Relaxed structures: AlNbO4

The amount of Sn in AlNbO4 was varied, by putting it in place of one Nb atom in cells of 36 and 24 atoms. In each cell the atoms and the lattice relaxed.

Sn substituting for Nb in AlNbO4 (C2/m), 16.7% Sn, spin-polarized, relaxed in r2SCAN (VASP):
36
Lattice="-1.9698 -3.783 6.1969 4.1001 1.8774 6.1992 -6.083 5.6744 -0.0152" pbc="T T T"
O -4.755 3.779 1.249
Nb -5.277 5.668 1.454
O -2.583 0.153 2.861
O -2.649 3.806 2.914
O 0.66 -0.03 3.258
Nb -2.778 3.78 4.707
Sn -2.828 -0.004 4.893
O -3.344 1.933 4.886
O -3.326 5.661 4.925
Al 0.814 -0.025 5.093
Al -5.258 1.908 5.078
Al 0.819 3.756 5.069
O -4.924 -0.004 5.304
O -7.09 1.898 5.337
O 1.18 1.867 5.31
O -1.01 3.747 5.335
O -4.898 3.782 5.321
O -0.95 -0.009 5.443
O -2.947 0.002 7.045
O -2.938 3.764 7.029
O 0.936 3.778 7.05
O 0.962 -0.01 7.111
O -5.144 1.881 7.051
O 3.129 1.859 7.065
Al 1.292 1.887 7.216
Al -4.798 0.002 7.29
Al -4.772 3.763 7.275
O -0.627 -1.909 7.497
O -0.601 1.889 7.52
Nb -1.131 -0.017 7.648
Nb -1.176 3.774 7.653
O -4.592 3.726 9.104
O -1.315 -0.015 9.439
O -1.335 3.786 9.44
Nb 1.334 -1.919 10.904
O 0.777 -0.069 11.084

Sn substituting for Nb in AlNbO4 (C2/m), 16.7% Sn, spin-polarized, relaxed in PBEsol (VASP):
36
Lattice="-1.9782 -3.7857 6.1775 4.1071 1.8817 6.1783 -6.0955 5.6783 -0.011" pbc="T T T"
O -4.764 3.781 1.248
Nb -5.282 5.672 1.438
O -2.583 0.147 2.858
O -2.65 3.818 2.919
O 0.669 -0.024 3.237
Nb -2.789 3.793 4.713
Sn -2.833 -0.008 4.83
O -3.357 1.946 4.873
O -3.335 5.667 4.919
Al 0.821 3.756 5.049
Al 0.815 -0.015 5.069
Al -5.275 1.908 5.062
O -4.941 -0.008 5.288
O -7.109 1.901 5.325
O 1.183 1.87 5.304
O -4.908 3.791 5.304
O -1.014 3.755 5.329
O -0.954 -0.006 5.434
O -2.953 -0.001 7.011
O -5.156 1.884 7.033
O 3.147 1.857 7.018
O -2.945 3.774 7.003
O 0.955 -0.009 7.104
O 0.933 3.783 7.052
Al 1.297 1.887 7.237
Al -4.805 0.004 7.269
Al -4.787 3.768 7.263
O -0.636 -1.911 7.468
O -0.634 1.892 7.472
Nb -1.142 -0.016 7.608
Nb -1.176 3.778 7.621
O -4.609 3.726 9.091
O -1.329 -0.016 9.403
O -1.349 3.792 9.406
Nb 1.326 -1.92 10.891
O 0.767 -0.076 11.057

Sn substituting for Nb in AlNbO4 (C2/m), 25% Sn, spin-polarized, relaxed in r2SCAN (VASP):
24
Lattice="6.0718 -1.8963 0 -1.9814 3.7925 6.2111 -1.9818 -3.7938 6.2117" pbc="T T T"
O 5.109 -1.887 0.851
Nb 0.846 -0.009 1.457
O 3.457 -1.907 2.918
O 0.658 -0.012 3.25
Nb 3.301 -1.903 4.706
O 2.716 -3.743 4.922
O 2.744 -0.052 4.925
Al 0.798 -3.781 5.094
Al 0.818 -0.013 5.089
O 1.167 -1.892 5.326
O 1.144 1.891 5.322
O -1.014 -0.029 5.369
O 0.94 -3.804 7.086
O 3.129 -1.912 7.093
O 0.933 0.009 7.063
Al 1.296 -1.892 7.222
Al 1.282 1.889 7.309
O -0.645 1.887 7.505
O -0.582 -1.89 7.581
Nb -1.164 0.006 7.687
O 1.424 -1.878 9.065
O -1.351 0.012 9.469
Sn 1.245 -1.894 11.108
O -2.949 0.033 11.659

Sn substituting for Nb in AlNbO4 (C2/m), 25% Sn, spin-polarized, relaxed in PBEsol (VASP):
24
Lattice="6.0839 -1.9009 -0.0061 -1.9912 3.8031 6.1905 -1.992 -3.8027 6.19" pbc="T T T"
O 5.125 -1.897 0.836
Nb 0.844 -0.017 1.438
O 3.459 -1.903 2.913
O 0.651 -0.012 3.232
Nb 3.295 -1.905 4.703
O 2.717 -3.743 4.917
O 2.742 -0.056 4.922
Al 0.801 -3.786 5.075
Al 0.816 -0.013 5.072
O 1.169 -1.895 5.309
O 1.136 1.898 5.295
O -1.023 -0.032 5.356
O 0.922 0.012 7.045
O 0.927 -3.816 7.061
O 3.142 -1.914 7.054
Al 1.298 -1.898 7.222
Al 1.284 1.897 7.279
O -0.604 -1.898 7.539
O -0.658 1.893 7.474
Nb -1.161 0.012 7.649
O 1.408 -1.89 9.027
O -1.352 0.011 9.43
Sn 1.235 -1.896 11.019
O -2.968 0.044 11.625
